Relaxed structures: GeBi3SbTe7

Biaxial strain was applied to GeBi3SbTe7 in the (0001) plane. Positive strain is tensile. The atoms and the rest of the lattice relaxed, so that the only stress is the imposed one.

GeBi3SbTe7 (P3m1), relaxed in rVV10:
{"group": "P3m1", "cell": {"a": 4.438, "c": 24.168}, "sites": [["Bi", "1b", "1/3", "2/3", 0.5878], ["Bi", "1c", "2/3", "1/3", 0.1549], ["Bi", "1c", "2/3", "1/3", 0.4149], ["Ge", "1a", 0, 0, 0.9971], ["Sb", "1b", "1/3", "2/3", 0.8438], ["Te", "1a", 0, 0, 0.228], ["Te", "1a", 0, 0, 0.5016], ["Te", "1a", 0, 0, 0.774], ["Te", "1b", "1/3", "2/3", 0.0676], ["Te", "1b", "1/3", "2/3", 0.3419], ["Te", "1c", "2/3", "1/3", 0.6611], ["Te", "1c", "2/3", "1/3", 0.9274]]}

GeBi3SbTe7 (P3m1), -0.75% biaxial strain in the (0001) plane, relaxed in rVV10:
{"group": "P3m1", "cell": {"a": 4.405, "c": 24.362}, "sites": [["Bi", "1b", "1/3", "2/3", 0.5877], ["Bi", "1c", "2/3", "1/3", 0.1546], ["Bi", "1c", "2/3", "1/3", 0.4151], ["Ge", "1a", 0, 0, 0.9971], ["Sb", "1b", "1/3", "2/3", 0.8441], ["Te", "1a", 0, 0, 0.2277], ["Te", "1a", 0, 0, 0.5016], ["Te", "1a", 0, 0, 0.7743], ["Te", "1b", "1/3", "2/3", 0.0674], ["Te", "1b", "1/3", "2/3", 0.342], ["Te", "1c", "2/3", "1/3", 0.6609], ["Te", "1c", "2/3", "1/3", 0.9275]]}

GeBi3SbTe7 (P3m1), -1.5% biaxial strain in the (0001) plane, relaxed in rVV10:
{"group": "P3m1", "cell": {"a": 4.372, "c": 24.562}, "sites": [["Bi", "1b", "1/3", "2/3", 0.5876], ["Bi", "1c", "2/3", "1/3", 0.1543], ["Bi", "1c", "2/3", "1/3", 0.4152], ["Ge", "1a", 0, 0, 0.9972], ["Sb", "1b", "1/3", "2/3", 0.8444], ["Te", "1a", 0, 0, 0.2274], ["Te", "1a", 0, 0, 0.5016], ["Te", "1a", 0, 0, 0.7746], ["Te", "1b", "1/3", "2/3", 0.0672], ["Te", "1b", "1/3", "2/3", 0.3421], ["Te", "1c", "2/3", "1/3", 0.6608], ["Te", "1c", "2/3", "1/3", 0.9277]]}

GeBi3SbTe7 (P3m1), -2.25% biaxial strain in the (0001) plane, relaxed in rVV10:
{"group": "P3m1", "cell": {"a": 4.338, "c": 24.762}, "sites": [["Bi", "1b", "1/3", "2/3", 0.5874], ["Bi", "1c", "2/3", "1/3", 0.1541], ["Bi", "1c", "2/3", "1/3", 0.4153], ["Ge", "1a", 0, 0, 0.9972], ["Sb", "1b", "1/3", "2/3", 0.8447], ["Te", "1a", 0, 0, 0.2272], ["Te", "1a", 0, 0, 0.5015], ["Te", "1a", 0, 0, 0.7749], ["Te", "1b", "1/3", "2/3", 0.0671], ["Te", "1b", "1/3", "2/3", 0.3422], ["Te", "1c", "2/3", "1/3", 0.6607], ["Te", "1c", "2/3", "1/3", 0.9278]]}

GeBi3SbTe7 (P3m1), -2.25% biaxial strain in the (0001) plane, other dimensions held, relaxed in rVV10:
{"group": "P3m1", "cell": {"a": 4.338, "c": 24.168}, "sites": [["Bi", "1b", "1/3", "2/3", 0.5883], ["Bi", "1c", "2/3", "1/3", 0.1553], ["Bi", "1c", "2/3", "1/3", 0.4144], ["Ge", "1a", 0, 0, 0.9971], ["Sb", "1b", "1/3", "2/3", 0.8435], ["Te", "1a", 0, 0, 0.2298], ["Te", "1a", 0, 0, 0.5015], ["Te", "1a", 0, 0, 0.7724], ["Te", "1b", "1/3", "2/3", 0.0676], ["Te", "1b", "1/3", "2/3", 0.3399], ["Te", "1c", "2/3", "1/3", 0.6629], ["Te", "1c", "2/3", "1/3", 0.9273]]}
